Relaxed structures: Th3Au4

One point defect at a time was put into Th3Au4: Au vacancy (site 3 of 3); Au interstitial. The perfect cell has 28 atoms. Its lattice was held, and the atoms relaxed.

Th3Au4 (R-3), relaxed in r2SCAN:
{"group": "R-3", "cell": {"a": 13.8, "c": 6.289}, "sites": [["Au", "3a", 0, 0, 0], ["Au", "3b", 0, 0, 0.5], ["Au", "18f", 0.0557, 0.4472, 0.3769], ["Th", "18f", 0.0453, 0.211, 0.2385]]}

Th3Au4 (R-3), relaxed in PBEsol:
{"group": "R-3", "cell": {"a": 13.686, "c": 6.168}, "sites": [["Au", "3a", 0, 0, 0], ["Au", "3b", 0, 0, 0.5], ["Au", "18f", 0.0556, 0.4468, 0.3816], ["Th", "18f", 0.047, 0.2118, 0.2392]]}

A neutral Au vacancy (site 3 of 3) in Th3Au4 (R-3), 28-atom cell, relaxed in r2SCAN:
27
Lattice="0 -7.9672 -4.1925 6.8998 -3.9836 4.1925 -6.8998 -3.9836 4.1925" pbc="T T T"
Au -0.012 -7.953 -4.07
Au -0.286 -8.084 -1.135
Au -2.333 -10.549 0.208
Au 3.457 -8.642 0.286
Th 0.854 -10.514 0.56
Th -2.689 -7.365 0.638
Th 1.842 -5.949 0.608
Th -1.74 -2.329 1.325
Th -4.293 -12.407 1.576
Th 6.085 -9.368 1.563
Au 3.551 -11.26 1.821
Au 1.089 -3.349 1.784
Au -4.601 -9.303 1.861
Au -0.044 -7.881 1.876
Au -3.442 -4.728 2.314
Au -1.106 -12.587 2.4
Au 4.616 -6.695 2.401
Th 1.796 -13.948 2.704
Th -6.032 -6.453 2.718
Th 4.351 -3.42 2.752
Th 2.451 -8.496 3.489
Th -1.662 -9.871 3.591
Th -0.814 -5.484 3.636
Au 1.12 -11.302 3.944
Au 2.363 -5.329 3.933
Au -3.424 -7.236 4.011
Au 0.021 -7.937 5.314

A neutral Au vacancy (site 3 of 3) in Th3Au4 (R-3), 28-atom cell, relaxed in PBEsol:
27
Lattice="0 -7.9016 -4.1117 6.843 -3.9508 4.1117 -6.843 -3.9508 4.1117" pbc="T T T"
Au -0.049 -7.868 -3.946
Au -0.319 -8.085 -1.072
Au -2.273 -10.44 0.236
Au 3.465 -8.614 0.296
Th 0.888 -10.44 0.566
Th -2.676 -7.176 0.625
Th 1.801 -5.949 0.571
Th -1.738 -2.339 1.29
Th -4.266 -12.306 1.546
Th 6.062 -9.276 1.629
Au 3.593 -11.284 1.716
Au 1.107 -3.33 1.722
Au -4.519 -9.206 1.778
Au -0.081 -7.82 1.875
Au 4.546 -6.614 2.323
Au -1.096 -12.49 2.391
Au -3.447 -4.648 2.352
Th 1.78 -13.836 2.673
Th -6.016 -6.379 2.661
Th 4.331 -3.393 2.67
Th 2.455 -8.457 3.406
Th -1.701 -9.785 3.496
Th -0.796 -5.38 3.573
Au 2.336 -5.301 3.818
Au 1.103 -11.197 3.855
Au -3.414 -7.181 3.893
Au 0.034 -7.846 5.16

A neutral Au interstitial in Th3Au4 (R-3), 28-atom cell, relaxed in r2SCAN:
29
Lattice="0 -7.9672 -4.1925 6.8998 -3.9836 4.1925 -6.8998 -3.9836 4.1925" pbc="T T T"
Au 0.416 -8.079 -1.187
Au -6.397 -11.687 0.073
Au 3.34 -8.533 0.313
Au -1.217 -4.594 0.278
Th 0.806 -10.7 0.5
Th -2.739 -7.256 0.619
Th 1.638 -5.903 0.641
Au -2.215 -10.124 0.873
Th -1.639 -1.401 1.018
Th -3.906 -12.563 1.444
Th 5.966 -9.429 1.51
Au -0.088 -8.128 1.679
Au 1.128 -3.111 1.7
Au -4.746 -9.325 1.843
Au 3.451 -11.1 1.856
Au -3.865 -4.994 2.348
Au -0.93 -12.706 2.419
Au 4.502 -6.597 2.396
Th 2.207 -13.882 2.712
Th -6.209 -6.725 2.705
Th 4.329 -3.426 2.676
Au -1.624 -3.507 2.842
Th 2.381 -8.459 3.529
Th -1.611 -9.933 3.777
Th -0.745 -6.063 3.766
Au 2.256 -5.353 3.846
Au 1.127 -11.313 3.883
Au -3.463 -7.427 3.966
Au 0.264 -8.017 5.685

A neutral Au interstitial in Th3Au4 (R-3), 28-atom cell, relaxed in PBEsol:
29
Lattice="0 -7.9016 -4.1117 6.843 -3.9508 4.1117 -6.843 -3.9508 4.1117" pbc="T T T"
Au 0.491 -8.014 -1.182
Au -6.306 -11.641 0.091
Au 3.296 -8.449 0.313
Au -1.216 -4.545 0.265
Th 0.782 -10.632 0.487
Th -2.718 -7.149 0.624
Th 1.624 -5.84 0.646
Au -2.194 -9.996 0.807
Th -1.645 -1.374 1.04
Th -3.79 -12.474 1.395
Th 5.933 -9.362 1.464
Au -0.086 -8.076 1.617
Au 1.113 -3.04 1.645
Au 3.408 -10.979 1.805
Au -4.689 -9.264 1.805
Au -3.908 -4.925 2.327
Au -0.897 -12.607 2.396
Au 4.443 -6.548 2.36
Th 2.195 -13.761 2.666
Th -6.202 -6.706 2.655
Th 4.302 -3.394 2.661
Au -1.616 -3.535 2.783
Th 2.351 -8.397 3.455
Th -1.616 -9.837 3.7
Th -0.725 -6.044 3.694
Au 1.128 -11.211 3.803
Au 2.234 -5.307 3.768
Au -3.457 -7.354 3.875
Au 0.239 -7.976 5.594
